Relaxed structures: CoNiB

Films of CoNiB with (010) faces were cut to different thicknesses. Each has the bulk's composition, and bare surfaces. Indices refer to the conventional cell of the ordered crystal (Ima2). On the tetragonal axes of the simpler crystal in which Co and Ni aren't told apart, (010) is of the type {100}. The in-plane lattice was held at the bulk's, and all atoms relaxed.

The (010) surface of CoNiB (Ima2), 5.0 Å film, spin-polarized, relaxed in PBE (VASP):
12
Lattice="4.977 0 0 0 4.2096 0 0 0 17.1746" pbc="T T F"
Ni 4.777 3.157 6.579
Co 2.625 1.052 6.654
B 1.251 2.187 7.503
B 1.251 4.127 7.503
Ni 4.597 1.052 8.001
Co 2.918 3.157 7.984
Ni 2.109 1.052 9.174
Co 0.43 3.157 9.19
B 3.739 2.187 9.672
B 3.739 4.127 9.672
Co 0.136 1.052 10.521
Ni 2.289 3.157 10.595

The (010) surface of CoNiB (Ima2), 7.5 Å film, spin-polarized, relaxed in PBE (VASP):
18
Lattice="4.977 0 0 0 4.2096 0 0 0 19.6612" pbc="T T F"
Ni 4.711 3.157 6.577
Co 2.654 1.052 6.654
B 1.246 2.212 7.453
B 1.246 4.103 7.453
Ni 4.609 1.052 8.021
Co 2.913 3.157 8.066
Ni 2.136 1.052 9.057
Co 0.36 3.157 9.09
B 3.765 0 9.831
B 3.765 2.105 9.831
Co 0.36 1.052 10.571
Ni 2.136 3.157 10.604
Co 2.913 1.052 11.595
Ni 4.609 3.157 11.641
B 1.246 0.107 12.208
B 1.246 1.998 12.208
Co 2.654 3.157 13.008
Ni 4.711 1.052 13.084

The (010) surface of CoNiB (Ima2), 9.9 Å film, spin-polarized, relaxed in PBE (VASP):
24
Lattice="4.977 0 0 0 4.2096 0 0 0 22.1479" pbc="T T F"
Ni 4.709 3.157 6.578
Co 2.653 1.052 6.652
B 1.248 2.215 7.451
B 1.248 4.099 7.451
Ni 4.601 1.052 8.029
Co 2.921 3.157 8.075
Ni 2.105 1.052 9.04
Co 0.363 3.157 9.076
B 3.759 0.022 9.83
B 3.759 2.082 9.83
Ni 2.109 3.157 10.626
Co 0.386 1.052 10.656
Co 2.874 1.052 11.492
Ni 4.597 3.157 11.522
B 1.271 0.022 12.318
B 1.271 2.082 12.318
Ni 4.593 1.052 13.108
Co 2.851 3.157 13.072
Ni 2.113 1.052 14.119
Co 0.432 3.157 14.073
B 3.737 2.215 14.697
B 3.737 4.099 14.697
Co 0.165 1.052 15.496
Ni 2.221 3.157 15.569
